Relaxed structures: Ba2TiSnO6

One point defect at a time was put into Ba2TiSnO6: O vacancy (next to 1 Ti); O vacancy (next to 2 Sn). The perfect cell has 30 atoms. Its lattice was held, and the atoms relaxed.

A neutral O vacancy (next to 1 Ti) in Ba2TiSnO6 (Amm2), 30-atom cell, spin-polarized, relaxed in PBEsol (VASP):
29
Lattice="-5.8153 0 -0.0119 0.0165 0 -8.06 2.9076 -8.6857 0.0059" pbc="T T T"
Ba 0.004 -5.769 -8.058
O -1.475 -7.255 -6.025
O 1.42 -7.234 -6.019
Sn -2.925 -5.793 -6.028
O -1.461 -4.352 -6.025
O 1.441 -4.326 -6.019
Sn -0.02 -2.885 -6.022
O -4.381 -1.452 -6.031
O -1.47 -1.446 -6.025
Sn -2.925 -0.011 -6.028
Ba 2.881 -8.674 -3.971
Ba -0.004 -5.769 -3.985
Ba -2.896 -2.885 -3.983
O -2.95 -5.812 -3.921
O -0.097 -2.865 -3.896
O -2.907 -0.081 -3.899
Ti -0.106 -8.473 -1.992
O 1.366 -7.33 -1.989
O -1.509 -7.227 -1.995
Ti -2.848 -5.713 -1.998
O -1.497 -4.364 -1.995
O 1.432 -4.382 -1.989
Ti 0.181 -2.979 -1.991
O -4.471 -1.491 -2.001
O -2.957 -5.812 -0.075
O -0.105 -2.865 -0.087
O -2.915 -0.081 -0.096
Ba 2.873 -8.674 0
Ba -2.904 -2.885 -0.013

A neutral O vacancy (next to 2 Sn) in Ba2TiSnO6 (Amm2), 30-atom cell, relaxed in PBEsol (VASP):
29
Lattice="-5.8153 0 -0.0119 0.0165 0 -8.06 2.9076 -8.6857 0.0059" pbc="T T T"
O 1.532 -7.271 -6.019
O -1.354 -7.219 -6.024
Sn -2.89 -5.811 -6.028
O 1.395 -4.364 -6.019
O -1.574 -4.25 -6.025
Sn -0.043 -2.919 -6.022
O -4.535 -1.406 -6.031
Sn -2.793 -0.133 -6.027
Ba -2.822 -8.655 -3.951
Ba 0.029 -5.828 -3.969
O -0.095 -8.677 -3.876
O -2.959 -5.772 -3.94
Ba -2.957 -2.923 -3.921
O -0.151 -2.871 -3.942
O 1.404 -7.268 -1.989
O -1.538 -7.166 -1.995
Ti -2.768 -5.796 -1.997
O -1.576 -4.368 -1.995
O 1.315 -4.282 -1.989
Ti 0.073 -2.881 -1.992
O -4.484 -1.518 -2.001
O -1.529 -1.422 -1.995
Ti -2.719 0.001 -1.997
O -0.102 -8.677 -0.108
O -2.967 -5.772 -0.056
Ba -2.965 -2.923 -0.074
Ba -2.83 -8.655 -0.044
Ba 0.021 -5.828 -0.015
O -0.159 -2.871 -0.042
